Relaxed structures: Zn4SeTe3

The amount of Ga in Zn4SeTe3 was varied, by putting it in place of one Zn atom (next to 1 Se and 3 Te) in cells of 32, 16 and 8 atoms. In each cell the atoms and the lattice relaxed.

Ga substituting for Zn (next to 1 Se and 3 Te) in Zn4SeTe3 (Amm2), 6.25% Ga, relaxed in PBEsol (VASP):
32
Lattice="8.458 0 0 -4.229 -8.4889 0.0395 0 0.0558 -11.9588" pbc="T T T"
Te -0.007 -2.066 -10.453
Te 4.236 -2.066 -10.453
Te -0.021 -6.307 -10.448
Te 4.25 -6.307 -10.448
Zn -0.008 -4.189 -8.955
Zn 4.237 -4.189 -8.955
Zn -4.204 -8.411 -8.866
Zn -0.025 -8.411 -8.866
Se 2.115 -8.321 -7.545
Te 2.115 -4.196 -7.457
Se 2.115 0.021 -7.496
Te -2.115 -4.258 -7.421
Zn 2.114 -1.993 -6.06
Zn -2.114 -6.47 -5.992
Zn 2.114 -6.38 -6.013
Ga 6.343 -1.917 -6.018
Te 0.004 -6.364 -4.454
Te 4.225 -6.364 -4.454
Te 0.07 -2.164 -4.419
Te 4.159 -2.164 -4.419
Zn 0.002 0.006 -2.986
Zn 4.227 0.006 -2.986
Zn 0.02 -4.282 -2.821
Zn 4.209 -4.282 -2.821
Se -2.114 -4.236 -1.496
Te 2.115 -0.001 -1.469
Te 6.344 -0.004 -1.478
Se 2.115 -4.271 -1.435
Zn -2.114 -6.25 -0.055
Zn 6.344 -2.215 -0.056
Zn 2.115 -6.287 0.003
Zn 2.115 -2.221 -0.036

Ga substituting for Zn (next to 1 Se and 3 Te) in Zn4SeTe3 (Amm2), 12.5% Ga, relaxed in PBEsol (VASP):
16
Lattice="-4.2386 -4.2332 -5.9799 4.2386 4.2969 -6.025 4.2386 -4.2332 -5.9799" pbc="T T T"
Se 2.119 -4.103 -13.554
Ga 2.119 -6.189 -12.06
Zn 2.119 -2.159 -12.025
Te -0.003 -2.075 -10.486
Te 4.241 -2.075 -10.486
Te -0.039 -6.376 -10.439
Zn 0.014 -4.209 -8.992
Zn 4.224 -4.209 -8.992
Zn 0.025 0.038 -8.88
Zn 4.214 0.038 -8.88
Te -2.119 -4.278 -7.48
Te 2.119 -4.244 -7.46
Se 2.119 0.037 -7.497
Zn 2.119 -2.005 -6.078
Zn 2.119 2.066 -6.064
Te 0.039 -2.143 -4.459

Ga substituting for Zn (next to 1 Se and 3 Te) in Zn4SeTe3 (Amm2), 25% Ga, relaxed in PBEsol (VASP):
8
Lattice="-4.2472 0 0 0 4.4234 -6.1018 0 -4.232 -5.967" pbc="T T T"
Zn 0 0.143 -8.946
Se -2.124 0.226 -7.625
Ga -2.124 -1.908 -6.116
Zn -2.124 2.172 -6.102
Te 0 2.208 -4.531
Te 0 -2.162 -4.417
Zn 0 0.05 -3.019
Te -2.124 -0.059 -1.486
